Relaxed structures: MnHg

One point defect at a time was put into MnHg: Mn vacancy; Hg-on-Mn antisite; Hg vacancy. The perfect cell has 32 atoms. Its lattice was held, and the atoms relaxed.

MnHg (Pm-3m), spin-polarized, relaxed in PBE:
{"group": "Pm-3m", "cell": {"a": 3.302}, "sites": [["Hg", "1b", 0.5, 0.5, 0.5], ["Mn", "1a", 0, 0, 0]]}

A neutral Mn vacancy in MnHg (Pm-3m), 32-atom cell, spin-polarized, relaxed in PBE:
{"group": "Fm-3m", "cell": {"a": 13.21}, "sites": [["Hg", "32f", 0.1191, 0.1191, 0.1191], ["Hg", "32f", 0.1263, 0.1263, 0.3736], ["Mn", "4b", 0, 0, 0.5], ["Mn", "8c", 0.25, 0.25, 0.25], ["Mn", "24d", 0, 0.25, 0.25], ["Mn", "24e", 0, 0, 0.2557]]}

A neutral Hg-on-Mn antisite in MnHg (Pm-3m), 32-atom cell, spin-polarized, relaxed in PBE:
{"group": "Fm-3m", "cell": {"a": 13.21}, "sites": [["Hg", "4a", 0, 0, 0], ["Hg", "32f", 0.1245, 0.1245, 0.3755], ["Hg", "32f", 0.1286, 0.1286, 0.1286], ["Mn", "4b", 0, 0, 0.5], ["Mn", "8c", 0.25, 0.25, 0.25], ["Mn", "24d", 0, 0.25, 0.25], ["Mn", "24e", 0, 0, 0.2506]]}

A neutral Hg vacancy in MnHg (Pm-3m), 32-atom cell, spin-polarized, relaxed in PBE:
{"group": "F-43m", "cell": {"a": 13.21}, "sites": [["Hg", "4a", 0, 0, 0], ["Hg", "4b", 0, 0, 0.5], ["Hg", "4d", 0.25, 0.25, 0.75], ["Hg", "24f", 0, 0, 0.25], ["Hg", "24g", 0.0038, 0.25, 0.25], ["Mn", "16e", 0.1258, 0.1258, 0.6258], ["Mn", "16e", 0.1259, 0.1259, 0.8741], ["Mn", "16e", 0.1288, 0.1288, 0.3712], ["Mn", "16e", 0.1288, 0.1288, 0.1288]]}
